Relaxed structures: LaNi2AsN

In LaNi2AsN, a fraction x of the As atoms was replaced by P. Every composition used one cell of 10 atoms with 2 of these sites, and the atoms and the lattice relaxed.

La2Ni4AsPN2 (Amm2), relaxed in PBEsol (VASP):
{"group": "Amm2", "cell": {"a": 6.813, "b": 3.644, "c": 11.11}, "sites": [["As", "2a", 0, 0, 0.2687], ["La", "2a", 0, 0, 0.5401], ["La", "2b", 0.5, 0, 0.4607], ["N", "4c", 0.2492, 0, 0.0003], ["Ni", "4c", 0.2071, 0, 0.8282], ["Ni", "4c", 0.3136, 0, 0.1715], ["P", "2b", 0.5, 0, 0.7306]]}

LaNi2PN (Cmcm), relaxed in PBEsol (VASP):
{"group": "Cmcm", "cell": {"a": 3.619, "b": 11.018, "c": 6.707}, "sites": [["La", "4c", 0, 0.4585, 0.75], ["N", "4a", 0, 0, 0], ["Ni", "8f", 0, 0.1747, 0.5563], ["P", "4c", 0, 0.2696, 0.25]]}
